Relaxed structures: MgPb2Sn2S5

In MgPb2Sn2S5, every S atom was replaced by Se or Te. Each began in the structure of MgPb2Sn2S5, and the atoms and the lattice relaxed within its symmetry.

MgPb2Sn2S5 (R3m), relaxed in r2SCAN (VASP):
{"group": "R3m", "cell": {"a": 4.061, "c": 50.48}, "sites": [["Mg", "3a", 0, 0, 0.8004], ["Pb", "3a", 0, 0, 0.4035], ["Pb", "3a", 0, 0, 0.5984], ["S", "3a", 0, 0, 0.1072], ["S", "3a", 0, 0, 0.3012], ["S", "3a", 0, 0, 0.4947], ["S", "3a", 0, 0, 0.7014], ["S", "3a", 0, 0, 0.8962], ["Sn", "3a", 0, 0, 0.001], ["Sn", "3a", 0, 0, 0.1959]]}

MgPb2Sn2Se5 (R3m), relaxed in r2SCAN (VASP):
{"group": "R3m", "cell": {"a": 4.222, "c": 52.219}, "sites": [["Mg", "3a", 0, 0, 0.1996], ["Pb", "3a", 0, 0, 0.4014], ["Pb", "3a", 0, 0, 0.5969], ["Se", "3a", 0, 0, 0.1035], ["Se", "3a", 0, 0, 0.2988], ["Se", "3a", 0, 0, 0.5048], ["Se", "3a", 0, 0, 0.6989], ["Se", "3a", 0, 0, 0.8934], ["Sn", "3a", 0, 0, 0.8036], ["Sn", "3a", 0, 0, 0.9991]]}

MgPb2Sn2Se5 (R3m), relaxed in PBEsol (VASP):
{"group": "R3m", "cell": {"a": 4.184, "c": 51.536}, "sites": [["Mg", "3a", 0, 0, 0.8005], ["Pb", "3a", 0, 0, 0.4031], ["Pb", "3a", 0, 0, 0.5986], ["Se", "3a", 0, 0, 0.1065], ["Se", "3a", 0, 0, 0.301], ["Se", "3a", 0, 0, 0.4953], ["Se", "3a", 0, 0, 0.7011], ["Se", "3a", 0, 0, 0.8965], ["Sn", "3a", 0, 0, 0.0009], ["Sn", "3a", 0, 0, 0.1965]]}

MgPb2Sn2Se5 (R3m), held on the lattice of MgPb2Sn2S5, relaxed in r2SCAN (VASP):
{"group": "R3m", "cell": {"a": 4.06, "c": 50.487}, "sites": [["Mg", "3a", 0, 0, 0.8006], ["Pb", "3a", 0, 0, 0.4034], ["Pb", "3a", 0, 0, 0.5985], ["Se", "3a", 0, 0, 0.107], ["Se", "3a", 0, 0, 0.3012], ["Se", "3a", 0, 0, 0.4949], ["Se", "3a", 0, 0, 0.7012], ["Se", "3a", 0, 0, 0.896], ["Sn", "3a", 0, 0, 0.001], ["Sn", "3a", 0, 0, 0.1961]]}

MgPb2Sn2Se5 (R3m), held on the lattice of MgPb2Sn2S5, relaxed in PBEsol (VASP):
{"group": "R3m", "cell": {"a": 4.023, "c": 49.869}, "sites": [["Mg", "3a", 0, 0, 0.1994], ["Pb", "3a", 0, 0, 0.4015], ["Pb", "3a", 0, 0, 0.5966], ["Se", "3a", 0, 0, 0.104], ["Se", "3a", 0, 0, 0.2989], ["Se", "3a", 0, 0, 0.505], ["Se", "3a", 0, 0, 0.6989], ["Se", "3a", 0, 0, 0.893], ["Sn", "3a", 0, 0, 0.8038], ["Sn", "3a", 0, 0, 0.999]]}
